Triclinic Er2SmFe2In4 from first principles

The starting structure is that of Er3Fe2Al4 (P-1), with the Er on one of its sites replaced by Sm, and Al replaced by In.

Method
VASP relaxed the atoms and the lattice in PBE, with PBE PAW potentials (Fe_pv, In_d, Sm_3, Er_3), a 520 eV cutoff, Gaussian smearing of 0.1 eV and 5×5×2 k-points along the computed cell's own vectors. The spins are collinear and spin–orbit coupling is left out, so no moment has an orbital part. An atom's moment is the part within a sphere round it, so the atoms' moments needn't add up to the cell's. In a test, such moments on V to Ni lay typically 0.2 to 0.4 μB from measured ordered moments. In a test, a search of spin orders like the one below ended with antiparallel spins for three in four known antiferromagnets, and with parallel ones for seven in eight ferromagnets.

Computing times, on virtual CPUs of a shared Intel Xeon server
Method | k-points | Work | Runs | Total CPU time
PBE (VASP) | 5×5×2 | 1 cell of 18 atoms, relaxed | 7 | 21 h
A total includes any relaxation, mostly from another method's geometry, and further runs for band edges, spin states, other properties or references, whose cells and meshes can differ.

The 4f electrons of Sm are frozen in the core, as in Sm³⁺, so no computed moment includes theirs. By Hund's rules the free ion has 0.71 μB, from spin and orbit together, and a crystal's field can lower that. The 4f electrons of Er are frozen in the core, as in Er³⁺, so no computed moment includes theirs. By Hund's rules the free ion has 9 μB, from spin and orbit together, and a crystal's field can lower that. The PBE formation energy is against the pure elements, each relaxed by the same method, and has no fitted corrections. In a test on known compounds, such values lay typically 0.05 eV per atom from measured enthalpies, and over 0.18 in one case of ten. It doesn't show whether the crystal is stable against other compounds.

Results
Net spin moment of the 18-atom cell, without the 4f electrons of Sm and Er: PBE gives 7.98 μB
Formation energy: PBE gives −0.176 eV/atom
Volume: PBE gives 22.33 Å³ per atom

In PBE the state given has parallel spins, and no gap or one of under 0.1 eV. Its spins started with sizes of 3 μB on Fe. The crystal was first relaxed from a start with parallel spins, and two other patterns of signs were then tried at that geometry. The first state is the one given. The nearest other had antiparallel spins that don't cancel, with a net moment of 3.77 μB for this cell, and lay 18 meV per atom of Fe above it. An order that wasn't tried may lie lower. The relaxation kept the symmetry of the atoms and their starting spins. Any distortions of under 0.02 Å were then averaged out.

Structure
The crystal is triclinic (P-1). Its 18-atom cell in POSCAR format:
Er2SmFe2In4
1.0
5.6156 -0.0713 0.1035
2.6808 4.939 0.0445
0.4983 0.0066 14.4007
Fe In Sm Er
4 8 2 4
Direct
0.5 0.5 0.5
0.8181 0.8448 0.1658
0.1819 0.1552 0.8342
0.5 0 0.5
0.8221 0.3457 0.1692
0.1779 0.6543 0.8308
0.633 0.6997 0.3416
0 0 0
0.367 0.3003 0.6584
0 0.5 0.5
0.3214 0.8402 0.168
0.6786 0.1598 0.832
0.6807 0.6593 0.7054
0.3193 0.3407 0.2946
0.9535 0.022 0.3861
0.3272 0.3337 0.0434
0.6728 0.6663 0.9566
0.0465 0.978 0.6139

Spin moments in μB, without the 4f electrons of Sm and Er, in the same order of atoms:
PBE: 2.42 2.53 2.53 2.30 −0.02 −0.02 −0.04 −0.01 −0.04 −0.05 −0.02 −0.02 −0.10 −0.10 −0.32 −0.14 −0.14 −0.32